Relaxed structures: ZnTiO3

In ZnTiO3, a fraction x of the Zn atoms was replaced by Cd. Every composition used one cell of 10 atoms with 2 of these sites, and the atoms and the lattice relaxed.

ZnCdTi2O6 (R3), relaxed in PBE (CP2K):
{"group": "R3", "cell": {"a": 5.226, "c": 14.534}, "sites": [["Cd", "3a", 0, 0, 0.3661], ["O", "9b", 0.0153, 0.4038, 0.4231], ["O", "9b", 0.0263, 0.6835, 0.9085], ["Ti", "3a", 0, 0, 0.1481], ["Ti", "3a", 0, 0, 0.854], ["Zn", "3a", 0, 0, 0.6369]]}

CdTiO3 (R-3), relaxed in PBE (CP2K):
{"group": "R-3", "cell": {"a": 5.307, "c": 15.118}, "sites": [["Cd", "6c", 0, 0, 0.3645], ["O", "18f", 0.0109, 0.3909, 0.4267], ["Ti", "6c", 0, 0, 0.149]]}
